Relaxed structures: MgZnSe2

One point defect at a time was put into MgZnSe2: Se-on-Zn antisite; Mg interstitial. The perfect cell has 36 atoms. Its lattice was held, and the atoms relaxed.

A neutral Se-on-Zn antisite in MgZnSe2 (P3m1), 36-atom cell, relaxed in PBE (VASP):
{"group": "R3m", "cell": {"a": 12.44, "c": 20.362}, "sites": [["Mg", "9b", 0.215, 0.1075, 0.2816], ["Mg", "9b", 0.2213, 0.1107, 0.9417], ["Mg", "9b", 0.2217, 0.4433, 0.2786], ["Se", "3a", 0, 0, 0.0741], ["Se", "3a", 0, 0, 0.2404], ["Se", "3a", 0, 0, 0.5698], ["Se", "3a", 0, 0, 0.8967], ["Se", "9b", 0.2117, 0.4234, 0.7357], ["Se", "9b", 0.2215, 0.4429, 0.4066], ["Se", "9b", 0.2219, 0.4439, 0.0764], ["Se", "18c", 0.0028, 0.3348, 0.9031], ["Zn", "3a", 0, 0, 0.4473], ["Zn", "3a", 0, 0, 0.7767], ["Zn", "18c", 0.0024, 0.3301, 0.4495]]}

A neutral Mg interstitial in MgZnSe2 (P3m1), 36-atom cell, spin-polarized, relaxed in PBE (VASP):
{"group": "R3m", "cell": {"a": 12.44, "c": 20.362}, "sites": [["Mg", "3a", 0, 0, 0.9407], ["Mg", "9b", 0.1058, 0.5529, 0.7282], ["Mg", "9b", 0.1095, 0.2189, 0.3895], ["Mg", "9b", 0.1108, 0.5554, 0.3905], ["Se", "9b", 0.1058, 0.2116, 0.5172], ["Se", "9b", 0.1105, 0.5552, 0.8539], ["Se", "9b", 0.1109, 0.2218, 0.8514], ["Se", "9b", 0.2169, 0.1084, 0.0122], ["Se", "9b", 0.2216, 0.4432, 0.3477], ["Se", "9b", 0.2218, 0.4436, 0.0121], ["Zn", "9b", 0.2143, 0.4286, 0.5497], ["Zn", "9b", 0.2214, 0.4428, 0.226], ["Zn", "9b", 0.2218, 0.4437, 0.8893]]}
